Relaxed structures: TaNb2N3

One point defect at a time was put into TaNb2N3: N vacancy (next to 3 Nb and 3 Ta); Nb vacancy; Ta vacancy. The perfect cell has 24 atoms. Its lattice was held, and the atoms relaxed.

A neutral N vacancy (next to 3 Nb and 3 Ta) in TaNb2N3 (P-6m2), 24-atom cell, relaxed in PBE (VASP):
{"group": "P3m1", "cell": {"a": 5.914, "c": 8.665}, "sites": [["N", "1a", 0, 0, 0.334], ["N", "1a", 0, 0, 0.9988], ["N", "3d", 0.0005, 0.5003, 0.0009], ["N", "3d", 0.0006, 0.5003, 0.3337], ["N", "3d", 0.0008, 0.5004, 0.6658], ["Nb", "1c", "2/3", "1/3", 0.1662], ["Nb", "1c", "2/3", "1/3", 0.833], ["Nb", "3d", 0.1662, 0.3325, 0.1663], ["Nb", "3d", 0.1674, 0.3348, 0.8352], ["Ta", "1c", "2/3", "1/3", 0.5008], ["Ta", "3d", 0.167, 0.334, 0.4984]]}
